Cubic Na2BiIO6 from first principles

This crystal was derived from K2BiIO6 (Fm-3m) by replacing K by Na.

Method
We optimised the atoms and lattice with plane-wave HSE06 in VASP, keeping the symmetry. We then ran G0W0@HSE06 (VASP) on the result.

Computing times, on virtual CPUs of a shared Intel Xeon server
Method | k-points | One run
HSE06 (VASP) | 3×3×3 | 7.3 min on 2 CPUs
r2SCAN (VASP) | 6×6×6 | 2.4 min on 1 CPU
r2SCAN+D4 (VASP) | 6×6×6 | 3.8 min on 1 CPU
TASK (VASP) | 6×6×6 | 1.8 min on 1 CPU
PBE0 (VASP) | 3×3×3 | 1.9 min on 8 CPUs
G0W0@HSE06 (VASP) | 2×2×2 | 6.2 min on 8 CPUs
evGW0@r2SCAN (VASP) | 2×2×2 | 5 min on 4 CPUs
One run is the wall time to compute the 10-atom cell from scratch, at fixed geometry with those k-points, plus any analysis of its bands, orbitals and charges, which differs between methods. Semilocal runs correct the energies, forces and stresses of HSE06 (VASP) and PBE0 (VASP) for a coarse k-mesh, and a single run's time leaves them out.

A machine-learned potential finds that this structure, once disturbed, distorts and gains at least 77 meV per atom. The G0W0@HSE06 gap is rough, as its basis and k-mesh aren't fully converged. Spin-orbit coupling is left out of the properties listed below, though the crystal holds Bi and I. The formation energy's elemental references include the I2 molecule. The HSE06 k-mesh is coarse, which can put its gap about 0.05 eV off.

Structure
The crystal is cubic (Fm-3m). Its primitive cell in POSCAR format:
Na2BiIO6
1.0
0 4.1308 4.1308
4.1308 0 4.1308
4.1308 4.1308 0
O Na I Bi
6 2 1 1
Direct
0.7254 0.2746 0.2746
0.2746 0.7254 0.7254
0.2746 0.7254 0.2746
0.7254 0.2746 0.7254
0.2746 0.2746 0.7254
0.7254 0.7254 0.2746
0.25 0.25 0.25
0.75 0.75 0.75
0.5 0.5 0.5
0 0 0

Properties
Property | Method and value
Band gap (eV) | HSE06 gives 2.33, G0W0@HSE06 gives 3.16
Formation energy (eV/atom) | HSE06 gives −0.985
Volume per atom (Å³) | HSE06 gives 14.10

In HSE06 the gap is indirect. In Quantum ESPRESSO, PBEsol gives a band gap of 0.78 eV (while in VASP it gives 1.06 eV) and a formation energy of −0.974 eV/atom (while in VASP it gives −1.098 eV/atom). The self-consistent evGW0@r2SCAN in the program VASP gives a band gap of 3.03 eV. Local-orbital LDA in the program SIESTA disagrees on the band gap, giving 0.40 eV. PBEsol in the program VASP disagrees on the band gap, giving 1.06 eV.

Stability
At 0 K, PBEsol in the program VASP finds it unstable against strain.